Relaxed structures: NbMoSSe3

The amount of Ta in NbMoSSe3 was varied, by putting it in place of one Nb atom (next to 3 S and 3 Se) in cells of 36 and 24 atoms. In each cell the atoms and the lattice relaxed.

Ta substituting for Nb (next to 3 S and 3 Se) in NbMoSSe3 (P3m1), 16.7% Ta, relaxed in r2SCAN+D3(BJ) (VASP):
{"group": "P31m", "cell": {"a": 5.793, "c": 25.521}, "sites": [["Mo", "1a", 0, 0, 0.8777], ["Mo", "2b", "1/3", "2/3", 0.8777], ["Mo", "3c", 0, 0.3333, 0.1312], ["Nb", "2b", "1/3", "2/3", 0.3667], ["Nb", "3c", 0, 0.3333, 0.6241], ["S", "1a", 0, 0, 0.1893], ["S", "2b", "1/3", "2/3", 0.1894], ["S", "3c", 0, 0.3319, 0.3071], ["Se", "1a", 0, 0, 0.0663], ["Se", "1a", 0, 0, 0.5575], ["Se", "1a", 0, 0, 0.6908], ["Se", "2b", "1/3", "2/3", 0.0663], ["Se", "2b", "1/3", "2/3", 0.5575], ["Se", "2b", "1/3", "2/3", 0.6908], ["Se", "3c", 0, 0.3324, 0.4341], ["Se", "3c", 0, 0.3333, 0.942], ["Se", "3c", 0, 0.3333, 0.8133], ["Ta", "1a", 0, 0, 0.3662]]}

Ta substituting for Nb (next to 3 S and 3 Se) in NbMoSSe3 (P3m1), 16.7% Ta, relaxed in PBE+D3(BJ) (GPAW):
{"group": "P31m", "cell": {"a": 5.742, "c": 24.958}, "sites": [["Mo", "1a", 0, 0, 0.8774], ["Mo", "2b", "1/3", "2/3", 0.8774], ["Mo", "3c", 0, 0.6666, 0.1312], ["Nb", "2b", "1/3", "2/3", 0.3671], ["Nb", "3c", 0, 0.6667, 0.624], ["S", "1a", 0, 0, 0.1911], ["S", "2b", "1/3", "2/3", 0.1911], ["S", "3c", 0, 0.6671, 0.3054], ["Se", "1a", 0, 0, 0.0642], ["Se", "1a", 0, 0, 0.5553], ["Se", "1a", 0, 0, 0.6929], ["Se", "2b", "1/3", "2/3", 0.0642], ["Se", "2b", "1/3", "2/3", 0.5553], ["Se", "2b", "1/3", "2/3", 0.6929], ["Se", "3c", 0, 0.6667, 0.8109], ["Se", "3c", 0, 0.6667, 0.9439], ["Se", "3c", 0, 0.667, 0.4367], ["Ta", "1a", 0, 0, 0.3665]]}

Ta substituting for Nb (next to 3 S and 3 Se) in NbMoSSe3 (P3m1), 25% Ta, relaxed in r2SCAN+D3(BJ) (VASP):
24
Lattice="3.3452 0 0 -1.6726 2.897 0 0 0 51.0501" pbc="T T T"
Se 0 0 1.464
Mo 1.673 0.966 3.106
Se 0 0 4.749
Se 1.673 0.966 7.879
Nb 0 0 9.58
Se 1.673 0.966 11.281
Se 0 0 14.448
Ta 1.673 0.966 16.167
S 0 0 17.682
S 1.673 0.966 20.709
Mo 0 0 22.193
Se 1.673 0.966 23.849
Se 0 0 27.023
Mo 1.673 0.966 28.665
Se 0 0 30.308
Se 1.673 0.966 33.432
Nb 0 0 35.135
Se 1.673 0.966 36.835
Se 0 0 39.966
Nb 1.673 0.966 41.691
S 0 0 43.206
S 1.673 0.966 46.203
Mo 0 0 47.686
Se 1.673 0.966 49.342

Ta substituting for Nb (next to 3 S and 3 Se) in NbMoSSe3 (P3m1), 25% Ta, relaxed in PBE+D3(BJ) (GPAW):
24
Lattice="3.3154 0 0 -1.6577 2.8712 0 0 0 49.9015" pbc="T T T"
Se 0 0 1.387
Mo 1.658 0.957 3.045
Se 0 0 4.705
Se 1.658 0.957 7.649
Nb 0 0 9.369
Se 1.658 0.957 11.086
Se 0 0 14.051
Ta 1.658 0.957 15.792
S 0 0 17.33
S 1.658 0.957 20.196
Mo 0 0 21.69
Se 1.658 0.957 23.364
Se 0 0 26.366
Mo 1.658 0.957 28.025
Se 0 0 29.684
Se 1.658 0.957 32.624
Nb 0 0 34.345
Se 1.658 0.957 36.061
Se 0 0 39.004
Nb 1.658 0.957 40.745
S 0 0 42.276
S 1.658 0.957 45.121
Mo 0 0 46.614
Se 1.658 0.957 48.288
